Relaxed structures: Ni3In2S2

One point defect at a time was put into Ni3In2S2: Ni vacancy; In vacancy (6-fold site); N interstitial. The perfect cell has 28 atoms. Its lattice was held, and the atoms relaxed.

Ni3In2S2 (R-3m), relaxed in PBE:
{"group": "R-3m", "cell": {"a": 5.436, "c": 13.64}, "sites": [["In", "3a", 0, 0, 0], ["In", "3b", 0, 0, 0.5], ["Ni", "9d", 0, 0.5, 0.5], ["S", "6c", 0, 0, 0.2764]]}

Ni3In2S2 (R-3m), relaxed in r2SCAN:
{"group": "R-3m", "cell": {"a": 5.374, "c": 13.496}, "sites": [["In", "3a", 0, 0, 0], ["In", "3b", 0, 0, 0.5], ["Ni", "9d", 0, 0.5, 0.5], ["S", "6c", 0, 0, 0.2769]]}

A neutral Ni vacancy in Ni3In2S2 (R-3m), 28-atom cell, relaxed in PBE:
{"group": "C2/m", "cell": {"a": 11.049, "b": 10.871, "c": 7.75, "beta": 91.31}, "sites": [["In", "4g", 0, 0.2469, 0], ["In", "4h", 0, 0.2541, 0.5], ["In", "4i", 0.2253, 0, 0.518], ["In", "4i", 0.242, 0, 0.0001], ["Ni", "2b", 0, 0.5, 0], ["Ni", "4f", 0.25, 0.25, 0.5], ["Ni", "8j", 0.1201, 0.1248, 0.2449], ["Ni", "8j", 0.1284, 0.3752, 0.2469], ["S", "4i", 0.0234, 0.5, 0.7238], ["S", "4i", 0.0334, 0, 0.7511], ["S", "8j", 0.2249, 0.2555, 0.776]]}

A neutral Ni vacancy in Ni3In2S2 (R-3m), 28-atom cell, relaxed in r2SCAN:
{"group": "C2/m", "cell": {"a": 10.93, "b": 10.749, "c": 7.665, "beta": 91.34}, "sites": [["In", "4g", 0, 0.2472, 0], ["In", "4h", 0, 0.2543, 0.5], ["In", "4i", 0.2261, 0, 0.517], ["In", "4i", 0.2418, 0, 0.9995], ["Ni", "2b", 0, 0.5, 0], ["Ni", "4f", 0.25, 0.25, 0.5], ["Ni", "8j", 0.1202, 0.1249, 0.2441], ["Ni", "8j", 0.1283, 0.3753, 0.2468], ["S", "4i", 0.0241, 0.5, 0.7233], ["S", "4i", 0.0341, 0, 0.7509], ["S", "8j", 0.2244, 0.2553, 0.7766]]}

A neutral In vacancy (6-fold site) in Ni3In2S2 (R-3m), 28-atom cell, relaxed in PBE:
{"group": "R-3m", "cell": {"a": 10.871, "c": 13.64}, "sites": [["In", "3b", 0, 0, 0.5], ["In", "9d", 0, 0.5, 0.5], ["In", "9e", 0, 0.5, 0], ["Ni", "18g", 0, 0.2504, 0.5], ["Ni", "18h", 0.0847, 0.1694, 0.1766], ["S", "6c", 0, 0, 0.2807], ["S", "18h", 0.009, 0.5045, 0.7263]]}

A neutral In vacancy (6-fold site) in Ni3In2S2 (R-3m), 28-atom cell, relaxed in r2SCAN:
{"group": "R-3m", "cell": {"a": 10.749, "c": 13.496}, "sites": [["In", "3b", 0, 0, 0.5], ["In", "9d", 0, 0.5, 0.5], ["In", "9e", 0, 0.5, 0], ["Ni", "18g", 0, 0.2505, 0.5], ["Ni", "18h", 0.0848, 0.1696, 0.1766], ["S", "6c", 0, 0, 0.2809], ["S", "18h", 0.0088, 0.5044, 0.7258]]}

A neutral N interstitial in Ni3In2S2 (R-3m), 28-atom cell, relaxed in PBE:
29
Lattice="5.4355 3.1382 -4.5466 0 -6.2764 -4.5466 -5.4355 3.1382 -4.5466" pbc="T T T"
Ni 0.065 -1.548 -11.359
In -2.679 -1.611 -11.281
Ni -1.381 0.712 -11.326
S 0.071 0.025 -9.863
In -5.382 -3.126 -9.097
In 0.032 -3.122 -9.096
In -2.675 1.568 -9.066
S 2.767 -1.914 -8.463
N 2.852 -0.308 -8.398
S -2.67 -1.538 -8.334
S 0.059 3.144 -8.31
Ni -4.075 -2.309 -6.879
Ni -1.273 -2.311 -6.875
Ni 0.021 -4.685 -6.811
Ni 1.461 -2.403 -6.794
Ni -2.674 0.036 -6.84
In 0.078 0.01 -6.822
Ni -4.057 2.37 -6.817
Ni -1.294 2.37 -6.813
Ni 1.424 2.389 -6.805
Ni 2.778 0.086 -6.604
S 0.027 -3.109 -5.319
S -2.677 1.609 -5.34
S 2.757 1.696 -5.223
In -2.706 -1.395 -4.62
S 0.016 0.005 -3.762
In -2.675 1.623 -2.416
In 0.013 -3.127 -2.301
Ni -1.344 -0.746 -2.251
